Relaxed structures: In2TaNbO8

Biaxial strain was applied to In2TaNbO8 in the (010) plane. Positive strain is tensile. Indices refer to the conventional cell of the ordered crystal (P2). The atoms and the rest of the lattice relaxed, so that the only stress is the imposed one.

In2TaNbO8 (P2), -2.4% biaxial strain in the (010) plane, relaxed in PBEsol (VASP):
{"group": "P2", "cell": {"a": 4.729, "b": 5.959, "c": 5.035, "beta": 91.15}, "sites": [["In", "1c", 0.5, 0.6784, 0], ["In", "1d", 0.5, 0.3238, 0.5], ["Nb", "1a", 0, 0.1742, 0], ["O", "2e", 0.2195, 0.0977, 0.6849], ["O", "2e", 0.2205, 0.9018, 0.1848], ["O", "2e", 0.2571, 0.6177, 0.6505], ["O", "2e", 0.2576, 0.3802, 0.149], ["Ta", "1b", 0, 0.8287, 0.5]]}

In2TaNbO8 (P2), -1.2% biaxial strain in the (010) plane, relaxed in PBEsol (VASP):
{"group": "P2", "cell": {"a": 4.787, "b": 5.878, "c": 5.097, "beta": 91.15}, "sites": [["In", "1c", 0.5, 0.6792, 0], ["In", "1d", 0.5, 0.3232, 0.5], ["Nb", "1a", 0, 0.175, 0], ["O", "2e", 0.2167, 0.0997, 0.6858], ["O", "2e", 0.2176, 0.8998, 0.1858], ["O", "2e", 0.2582, 0.618, 0.651], ["O", "2e", 0.2587, 0.3798, 0.1495], ["Ta", "1b", 0, 0.8281, 0.5]]}

In2TaNbO8 (P2), +1.2% biaxial strain in the (010) plane, relaxed in PBEsol (VASP):
{"group": "P2", "cell": {"a": 4.903, "b": 5.731, "c": 5.22, "beta": 91.15}, "sites": [["In", "1c", 0.5, 0.68, 0], ["In", "1d", 0.5, 0.3229, 0.5], ["Nb", "1a", 0, 0.1757, 0], ["O", "2e", 0.211, 0.1042, 0.6868], ["O", "2e", 0.2118, 0.895, 0.1873], ["O", "2e", 0.2605, 0.6197, 0.6511], ["O", "2e", 0.2608, 0.3779, 0.1495], ["Ta", "1b", 0, 0.8278, 0.5]]}

In2TaNbO8 (P2), +2.4% biaxial strain in the (010) plane, relaxed in PBEsol (VASP):
{"group": "P2", "cell": {"a": 4.961, "b": 5.663, "c": 5.282, "beta": 91.15}, "sites": [["In", "1c", 0.5, 0.6799, 0], ["In", "1d", 0.5, 0.3232, 0.5], ["Nb", "1a", 0, 0.1755, 0], ["O", "2e", 0.2081, 0.1067, 0.6871], ["O", "2e", 0.2089, 0.8923, 0.1878], ["O", "2e", 0.2615, 0.6209, 0.6506], ["O", "2e", 0.2617, 0.3767, 0.1489], ["Ta", "1b", 0, 0.8281, 0.5]]}

In2TaNbO8 (P2), +2.4% biaxial strain in the (010) plane, other dimensions held, relaxed in PBEsol (VASP):
{"group": "P2", "cell": {"a": 4.961, "b": 5.802, "c": 5.282, "beta": 91.15}, "sites": [["In", "1c", 0.5, 0.6776, 0], ["In", "1d", 0.5, 0.3261, 0.5], ["Nb", "1a", 0, 0.1729, 0], ["O", "2e", 0.2071, 0.1071, 0.6854], ["O", "2e", 0.2081, 0.8917, 0.1863], ["O", "2e", 0.2614, 0.6248, 0.649], ["O", "2e", 0.2614, 0.3728, 0.1474], ["Ta", "1b", 0, 0.8307, 0.5]]}
